Crystal record: Nb4Ir5Zn (P4/mmm)

The starting structure is a calculated one from the Alexandria database (agm003645052).

Our DFT code relaxed the cell in r2SCAN, with our DFT code's soft PAW datasets, plane waves to 500 eV, Gaussian smearing of 0.1 eV. That geometry also served for the hybrid HSE06 (our DFT code). A copy was also relaxed with PBEsol (our DFT code) and the machine-learned potential MACE-MPA-0.

Computing times, on virtual CPUs of a shared AMD EPYC server
Method | k-points | One run
r2SCAN (our DFT code) | 12×12×2 | 89 s on 1 CPU
r2SCAN (VASP) | 12×12×2 | not given
PBEsol (our DFT code) | 12×12×2 | 62 s on 1 CPU
r2SCAN+SOC (our DFT code) | 12×12×2 | 2.2 min on 2 CPUs
HSE06 (our DFT code) | 11×11×2 | 44 s on 8 CPUs
MACE-MPA-0 | n/a | under 1 s on 1 CPU
One run is the wall time to compute the 10-atom cell from scratch, at fixed geometry with those k-points, plus any analysis of its bands, orbitals and charges, which differs between methods.

HSE06 tends to make a metal's bands too wide and its moments too large, so a GGA is often nearer to measurement. The density of states is a broadened average over interpolated bands, and can be 20% or more from the value at the Fermi level itself.

Property | r2SCAN | HSE06 | PBEsol | MACE-MPA-0
Formation energy (eV/atom) | −0.534 | n/a | −0.476 | −0.467
Volume per atom (Å³) | 15.41 | n/a | 15.15 | 15.81
Bulk modulus (GPa) | n/a | n/a | 268 | 239
Density of states at E_F (states/eV per atom) | 0.75 | 0.64 | 0.79 | n/a
Shear modulus (GPa) | n/a | n/a | 111 | 95
Debye temperature from elasticity (K) | n/a | n/a | 362 | 339
Highest phonon at Γ (cm⁻¹) | n/a | n/a | 233 | 206

It has no band gap in r2SCAN, and the states at the Fermi level are mainly Nb d and Ir d. It has none in HSE06 either.

At 0 K, PBEsol finds no imaginary vibration at the zone centre.

The crystal is tetragonal (P4/mmm). Its primitive cell in POSCAR format:
Nb4Ir5Zn
1.0
2.8785 0 0
0 2.8785 0
0 0 18.5961
Zn Nb Ir
1 4 5
Direct
0 0 0.5
0 0 0.1034
0 0 0.8966
0 0 0.3109
0 0 0.6891
0.5 0.5 0
0.5 0.5 0.2067
0.5 0.5 0.7933
0.5 0.5 0.4099
0.5 0.5 0.5901